Crystal record: BaSrHf2O6 (Amm2)

This crystal was built from BaSrRu2O6 (Amm2; itself made from SrRuO3 by substitution) by replacing Ru by Hf.

Method
We optimised the atoms and lattice with plane-wave PBEsol in GPAW, keeping the symmetry. We then ran r2SCAN (VASP) on the result. For comparison we relaxed it with the machine-learned potential MACE-MPA-0.

Computing times, on virtual CPUs of a shared server
Method | k-points | One run
PBEsol (GPAW) | 5×11×11 | 5.6 min on 8 CPUs
r2SCAN (VASP) | 5×11×11 | not given
MACE-MPA-0 | n/a | under 1 s on 1 CPU
One run is the wall time to compute the 10-atom cell from scratch, at fixed geometry with those k-points, plus any analysis of its bands, orbitals and charges, which differs between methods.

Structure
Orthorhombic, Amm2 (No. 38), with a = 7.866 Å, b = 3.229 Å, c = 11.011 Å
O 2b (1/2, 0, 0.9479), 2a (0, 0, 0.0674), 4c (0.289, 0, 0.6200), 4c (0.195, 0, 0.3771)
Sr 2a (0, 0, 0.7359)
Hf 4c (0.245, 0, 0.9990)
Ba 2b (1/2, 0, 0.2566)

Ba has 8 O at 2.65 to 2.76 Å; Sr has 8 O at 2.46 to 2.72 Å; Hf has 6 O at 2.07 to 2.14 Å.

Properties
Property | Method and value
Band gap (eV) | PBEsol gives 2.79, r2SCAN gives 3.41
Formation energy (eV/atom) | PBEsol gives −3.269, MACE-MPA-0 gives −3.379
Volume per atom (Å³) | PBEsol gives 13.98, MACE-MPA-0 gives 14.49
Bulk modulus (GPa) | MACE-MPA-0 gives 121
Harmonic-mean electron mass (m_e) | PBEsol gives 0.574
Harmonic-mean hole mass (m_e) | PBEsol gives 0.87

In PBEsol the gap is indirect; the valence edge is mainly O p; the conduction edge is mainly Hf d and Ba d.

Stability
At 0 K, MACE-MPA-0 finds no imaginary vibration in a supercell of 80 atoms.